Relaxed structures: NbRu2Pt

Shear strain was applied to NbRu2Pt between [100] and [001]. The strain is the decrease of the right angle between them, in hundredths of a radian. Only the atoms relaxed in the strained cells.

NbRu2Pt (P4/mmm), relaxed in WC (GPAW):
{"group": "P4/mmm", "cell": {"a": 3.905, "c": 3.832}, "sites": [["Nb", "1a", 0, 0, 0], ["Pt", "1c", 0.5, 0.5, 0], ["Ru", "2e", 0, 0.5, 0.5]]}

NbRu2Pt (P4/mmm), relaxed in MS-PBEl (VASP):
{"group": "P4/mmm", "cell": {"a": 3.905, "c": 3.837}, "sites": [["Nb", "1a", 0, 0, 0], ["Pt", "1c", 0.5, 0.5, 0], ["Ru", "2e", 0, 0.5, 0.5]]}

NbRu2Pt (P4/mmm), relaxed in LAK (VASP):
{"group": "P4/mmm", "cell": {"a": 3.976, "c": 3.915}, "sites": [["Nb", "1a", 0, 0, 0], ["Pt", "1c", 0.5, 0.5, 0], ["Ru", "2e", 0, 0.5, 0.5]]}

NbRu2Pt (P4/mmm), +1.12% shear strain between [100] and [001], relaxed in r2SCAN (our DFT code):
{"group": "P2/m", "cell": {"a": 3.845, "b": 3.919, "c": 3.919, "beta": 90.64}, "sites": [["Nb", "1a", 0, 0, 0], ["Pt", "1f", 0, 0.5, 0.5], ["Ru", "1e", 0.5, 0.5, 0], ["Ru", "1g", 0.5, 0, 0.5]]}

NbRu2Pt (P4/mmm), +1.12% shear strain between [100] and [001], relaxed in PBEsol (our DFT code):
{"group": "P2/m", "cell": {"a": 3.825, "b": 3.898, "c": 3.898, "beta": 90.64}, "sites": [["Nb", "1a", 0, 0, 0], ["Pt", "1f", 0, 0.5, 0.5], ["Ru", "1e", 0.5, 0.5, 0], ["Ru", "1g", 0.5, 0, 0.5]]}

NbRu2Pt (P4/mmm), +1.12% shear strain between [100] and [001], relaxed in WC (GPAW):
{"group": "P2/m", "cell": {"a": 3.832, "b": 3.905, "c": 3.905, "beta": 90.64}, "sites": [["Nb", "1a", 0, 0, 0], ["Pt", "1f", 0, 0.5, 0.5], ["Ru", "1e", 0.5, 0.5, 0], ["Ru", "1g", 0.5, 0, 0.5]]}

NbRu2Pt (P4/mmm), +1.12% shear strain between [100] and [001], relaxed in MS-PBEl (VASP):
{"group": "P2/m", "cell": {"a": 3.837, "b": 3.905, "c": 3.906, "beta": 90.64}, "sites": [["Nb", "1a", 0, 0, 0], ["Pt", "1f", 0, 0.5, 0.5], ["Ru", "1e", 0.5, 0.5, 0], ["Ru", "1g", 0.5, 0, 0.5]]}

NbRu2Pt (P4/mmm), +1.12% shear strain between [100] and [001], relaxed in LAK (VASP):
{"group": "P2/m", "cell": {"a": 3.915, "b": 3.976, "c": 3.976, "beta": 90.64}, "sites": [["Nb", "1a", 0, 0, 0], ["Pt", "1f", 0, 0.5, 0.5], ["Ru", "1e", 0.5, 0.5, 0], ["Ru", "1g", 0.5, 0, 0.5]]}

NbRu2Pt (P4/mmm), +1.12% shear strain between [100] and [001], relaxed in HSE06 (our DFT code):
{"group": "P2/m", "cell": {"a": 3.822, "b": 3.9, "c": 3.9, "beta": 90.64}, "sites": [["Nb", "1a", 0, 0, 0], ["Pt", "1f", 0, 0.5, 0.5], ["Ru", "1e", 0.5, 0.5, 0], ["Ru", "1g", 0.5, 0, 0.5]]}

NbRu2Pt (P4/mmm), +2.25% shear strain between [100] and [001], relaxed in r2SCAN (our DFT code):
{"group": "P2/m", "cell": {"a": 3.846, "b": 3.919, "c": 3.919, "beta": 91.29}, "sites": [["Nb", "1a", 0, 0, 0], ["Pt", "1f", 0, 0.5, 0.5], ["Ru", "1e", 0.5, 0.5, 0], ["Ru", "1g", 0.5, 0, 0.5]]}

NbRu2Pt (P4/mmm), +2.25% shear strain between [100] and [001], relaxed in PBEsol (our DFT code):
{"group": "P2/m", "cell": {"a": 3.825, "b": 3.898, "c": 3.898, "beta": 91.29}, "sites": [["Nb", "1a", 0, 0, 0], ["Pt", "1f", 0, 0.5, 0.5], ["Ru", "1e", 0.5, 0.5, 0], ["Ru", "1g", 0.5, 0, 0.5]]}

NbRu2Pt (P4/mmm), +2.25% shear strain between [100] and [001], relaxed in WC (GPAW):
{"group": "P2/m", "cell": {"a": 3.832, "b": 3.905, "c": 3.905, "beta": 91.29}, "sites": [["Nb", "1a", 0, 0, 0], ["Pt", "1f", 0, 0.5, 0.5], ["Ru", "1e", 0.5, 0.5, 0], ["Ru", "1g", 0.5, 0, 0.5]]}

NbRu2Pt (P4/mmm), +2.25% shear strain between [100] and [001], relaxed in MS-PBEl (VASP):
{"group": "P2/m", "cell": {"a": 3.837, "b": 3.905, "c": 3.906, "beta": 91.29}, "sites": [["Nb", "1a", 0, 0, 0], ["Pt", "1f", 0, 0.5, 0.5], ["Ru", "1e", 0.5, 0.5, 0], ["Ru", "1g", 0.5, 0, 0.5]]}

NbRu2Pt (P4/mmm), +2.25% shear strain between [100] and [001], relaxed in LAK (VASP):
{"group": "P2/m", "cell": {"a": 3.916, "b": 3.976, "c": 3.976, "beta": 91.29}, "sites": [["Nb", "1a", 0, 0, 0], ["Pt", "1f", 0, 0.5, 0.5], ["Ru", "1e", 0.5, 0.5, 0], ["Ru", "1g", 0.5, 0, 0.5]]}

NbRu2Pt (P4/mmm), +2.25% shear strain between [100] and [001], relaxed in HSE06 (our DFT code):
{"group": "P2/m", "cell": {"a": 3.822, "b": 3.9, "c": 3.9, "beta": 91.29}, "sites": [["Nb", "1a", 0, 0, 0], ["Pt", "1f", 0, 0.5, 0.5], ["Ru", "1e", 0.5, 0.5, 0], ["Ru", "1g", 0.5, 0, 0.5]]}

NbRu2Pt (P4/mmm), +3.38% shear strain between [100] and [001], relaxed in r2SCAN (our DFT code):
{"group": "P2/m", "cell": {"a": 3.846, "b": 3.919, "c": 3.92, "beta": 91.94}, "sites": [["Nb", "1a", 0, 0, 0], ["Pt", "1f", 0, 0.5, 0.5], ["Ru", "1e", 0.5, 0.5, 0], ["Ru", "1g", 0.5, 0, 0.5]]}

NbRu2Pt (P4/mmm), +3.38% shear strain between [100] and [001], relaxed in PBEsol (our DFT code):
{"group": "P2/m", "cell": {"a": 3.825, "b": 3.898, "c": 3.898, "beta": 91.94}, "sites": [["Nb", "1a", 0, 0, 0], ["Pt", "1f", 0, 0.5, 0.5], ["Ru", "1e", 0.5, 0.5, 0], ["Ru", "1g", 0.5, 0, 0.5]]}

NbRu2Pt (P4/mmm), +3.38% shear strain between [100] and [001], relaxed in WC (GPAW):
{"group": "P2/m", "cell": {"a": 3.832, "b": 3.905, "c": 3.906, "beta": 91.94}, "sites": [["Nb", "1a", 0, 0, 0], ["Pt", "1f", 0, 0.5, 0.5], ["Ru", "1e", 0.5, 0.5, 0], ["Ru", "1g", 0.5, 0, 0.5]]}

NbRu2Pt (P4/mmm), +3.38% shear strain between [100] and [001], relaxed in MS-PBEl (VASP):
{"group": "P2/m", "cell": {"a": 3.838, "b": 3.905, "c": 3.906, "beta": 91.94}, "sites": [["Nb", "1a", 0, 0, 0], ["Pt", "1f", 0, 0.5, 0.5], ["Ru", "1e", 0.5, 0.5, 0], ["Ru", "1g", 0.5, 0, 0.5]]}

NbRu2Pt (P4/mmm), +3.38% shear strain between [100] and [001], relaxed in LAK (VASP):
{"group": "P2/m", "cell": {"a": 3.916, "b": 3.976, "c": 3.976, "beta": 91.94}, "sites": [["Nb", "1a", 0, 0, 0], ["Pt", "1f", 0, 0.5, 0.5], ["Ru", "1e", 0.5, 0.5, 0], ["Ru", "1g", 0.5, 0, 0.5]]}

NbRu2Pt (P4/mmm), +3.38% shear strain between [100] and [001], relaxed in HSE06 (our DFT code):
{"group": "P2/m", "cell": {"a": 3.822, "b": 3.9, "c": 3.9, "beta": 91.94}, "sites": [["Nb", "1a", 0, 0, 0], ["Pt", "1f", 0, 0.5, 0.5], ["Ru", "1e", 0.5, 0.5, 0], ["Ru", "1g", 0.5, 0, 0.5]]}
